Relaxed structures: Y3Fe7Co2

In Y3Fe7Co2, one Co atom in 6 was replaced by Ir or Pt. All runs used one cell of 36 atoms, in which the atoms and the lattice relaxed.

Y3Fe7Co2 (C2/m), spin-polarized, relaxed in PBEsol:
{"group": "C2/m", "cell": {"a": 8.577, "b": 4.953, "c": 8.563, "beta": 109.51}, "sites": [["Co", "4i", 0.1678, 0.5, 0.0035], ["Fe", "2d", 0, 0.5, 0.5], ["Fe", "4i", 0.081, 0.5, 0.2447], ["Fe", "8j", 0.1681, 0.2509, 0.7553], ["Y", "2a", 0, 0, 0], ["Y", "4i", 0.1421, 0, 0.4264]]}

Y3Fe7Co2 (C2/m), spin-polarized, relaxed in r2SCAN:
{"group": "C2/m", "cell": {"a": 8.961, "b": 5.173, "c": 8.62, "beta": 110.29}, "sites": [["Co", "4i", 0.1676, 0.5, 0.0022], ["Fe", "2d", 0, 0.5, 0.5], ["Fe", "4i", 0.0789, 0.5, 0.2395], ["Fe", "8j", 0.1696, 0.2514, 0.7604], ["Y", "2a", 0, 0, 0], ["Y", "4i", 0.1423, 0, 0.4268]]}

Ir substituting for Co in Y3Fe7Co2 (C2/m), 1 in 6, spin-polarized, relaxed in PBEsol:
36
Lattice="-2.4783 1.4308 8.1265 -7.4329 -4.292 0.0005 7.4324 -4.2911 -0.001" pbc="T T T"
Y -2.431 -4.266 0
Y 2.478 -4.345 0
Co -4.959 -2.901 0.03
Co 0.032 -2.837 0.03
Co 4.924 -2.843 0.032
Fe -1.239 -6.429 1.988
Fe 1.233 -6.439 1.988
Fe -4.954 -4.28 2.033
Fe 0.006 -4.293 1.985
Fe 4.948 -4.296 1.988
Fe -3.712 -2.15 1.986
Fe 1.229 -2.153 2.033
Fe 3.727 -2.152 2.029
Fe -1.24 -2.141 1.989
Y -2.472 -4.288 3.467
Y 2.477 -4.298 3.466
Y -0.006 0.003 3.464
Fe 0 -5.718 4.05
Fe -2.482 -1.433 4.05
Fe 2.481 -1.432 4.077
Y -4.951 -2.859 4.666
Y 0 -2.866 4.666
Y 4.949 -2.858 4.665
Fe -3.718 -5.005 6.142
Fe -1.237 -5.009 6.136
Fe 1.238 -5.01 6.138
Fe -2.475 -2.859 6.138
Fe 2.475 -2.861 6.142
Fe -7.434 -2.83 6.088
Fe -3.713 -0.716 6.137
Fe -1.266 -0.73 6.088
Fe 1.261 -0.728 6.095
Co -2.476 -4.293 8.097
Co 2.479 -4.292 8.097
Y 4.905 -2.832 8.125
Ir -0.007 0.004 8.098

Ir substituting for Co in Y3Fe7Co2 (C2/m), 1 in 6, spin-polarized, relaxed in r2SCAN (doubtful):
36
Lattice="-2.5878 1.4941 8.1521 -7.7604 -4.4809 0.0007 7.76 -4.4802 -0.0014" pbc="T T T"
Y -2.577 -4.475 0.002
Y 2.587 -4.492 0.001
Co -5.175 -2.995 0.021
Co 0.005 -2.982 0.021
Co 5.168 -2.984 0.022
Fe -1.289 -6.712 1.95
Fe 1.288 -6.715 1.95
Fe 5.168 -4.489 1.949
Fe -5.17 -4.467 2.014
Fe 0.002 -4.485 1.953
Fe 1.283 -2.251 2.013
Fe -3.875 -2.24 1.953
Fe -1.301 -2.238 1.95
Fe 3.894 -2.248 2.014
Y -2.58 -4.476 3.486
Y 2.586 -4.489 3.485
Y -0.007 0.004 3.47
Fe -0.001 -5.97 4.065
Fe -2.59 -1.495 4.066
Fe 2.59 -1.495 4.083
Y -5.169 -2.984 4.677
Y -0.001 -2.992 4.677
Y 5.168 -2.984 4.673
Fe -7.764 -2.954 6.129
Fe -1.324 -0.761 6.129
Fe 1.319 -0.761 6.137
Fe -3.887 -5.232 6.207
Fe -1.284 -5.229 6.2
Fe 1.283 -5.233 6.2
Fe -2.588 -2.976 6.201
Fe 2.587 -2.979 6.207
Fe -3.874 -0.755 6.2
Co -2.587 -4.48 8.133
Co 2.586 -4.481 8.132
Y 5.162 -2.98 8.146
Ir -0.004 0.002 8.131

Pt substituting for Co in Y3Fe7Co2 (C2/m), 1 in 6, spin-polarized, relaxed in PBEsol:
36
Lattice="-2.4811 1.4325 8.1417 -7.4411 -4.2965 0.0005 7.4407 -4.2959 -0.0011" pbc="T T T"
Co 2.477 -7.135 0.031
Y -2.467 -4.29 0.001
Y 2.481 -4.311 0
Co -0.023 -2.874 0.031
Co 4.987 -2.879 0.033
Fe -1.236 -6.437 1.993
Fe 1.235 -6.439 1.993
Fe -4.958 -4.272 2.048
Fe 0 -4.3 1.994
Fe 4.957 -4.304 1.992
Fe 1.22 -2.163 2.047
Fe 3.742 -2.16 2.046
Fe -3.717 -2.147 1.995
Fe -1.248 -2.147 1.993
Y -2.477 -4.294 3.476
Y 2.48 -4.3 3.475
Y -0.004 0.002 3.468
Fe 0 -5.722 4.054
Fe -2.486 -1.435 4.054
Fe 2.486 -1.435 4.073
Y -4.955 -2.858 4.675
Y -0.003 -2.872 4.674
Y 4.956 -2.861 4.673
Fe -7.441 -2.818 6.079
Fe -1.28 -0.739 6.078
Fe 1.277 -0.737 6.085
Fe -3.72 -5.013 6.155
Fe -1.239 -5.011 6.151
Fe 1.238 -5.01 6.153
Fe -2.483 -2.864 6.153
Fe 2.481 -2.864 6.155
Fe -3.721 -0.718 6.152
Co -2.479 -4.297 8.12
Co 2.481 -4.297 8.119
Y 4.944 -2.855 8.139
Pt -0.007 0.004 8.109

Pt substituting for Co in Y3Fe7Co2 (C2/m), 1 in 6, spin-polarized, relaxed in r2SCAN:
36
Lattice="-2.5867 1.4935 8.1746 -7.7569 -4.4792 0.0008 7.7562 -4.4781 -0.0016" pbc="T T T"
Co 2.584 -7.444 0.026
Y -2.589 -4.481 0.003
Y 2.586 -4.475 0.002
Co -0.018 -2.995 0.027
Co 5.189 -2.996 0.027
Fe -1.291 -6.709 1.953
Fe 1.29 -6.711 1.954
Fe -5.166 -4.463 2.044
Fe 0.001 -4.481 1.959
Fe 5.164 -4.484 1.953
Fe 1.281 -2.252 2.044
Fe -3.876 -2.239 1.96
Fe -1.3 -2.24 1.955
Fe 3.894 -2.248 2.047
Y -2.577 -4.473 3.495
Y 2.584 -4.489 3.494
Y -0.01 0.006 3.472
Fe -0.001 -5.967 4.074
Fe -2.59 -1.495 4.075
Fe 2.588 -1.494 4.093
Y -5.165 -2.98 4.69
Y -0.002 -2.995 4.689
Y 5.163 -2.981 4.686
Fe -7.76 -2.945 6.115
Fe -1.33 -0.764 6.114
Fe 1.323 -0.764 6.123
Fe -3.887 -5.231 6.231
Fe -1.28 -5.228 6.22
Fe 1.279 -5.233 6.221
Fe -2.586 -2.97 6.222
Fe 2.586 -2.975 6.231
Fe -3.869 -0.757 6.221
Pt -0.003 0.002 8.145
Co -2.585 -4.478 8.152
Co 2.585 -4.48 8.152
Y -2.584 1.492 8.17
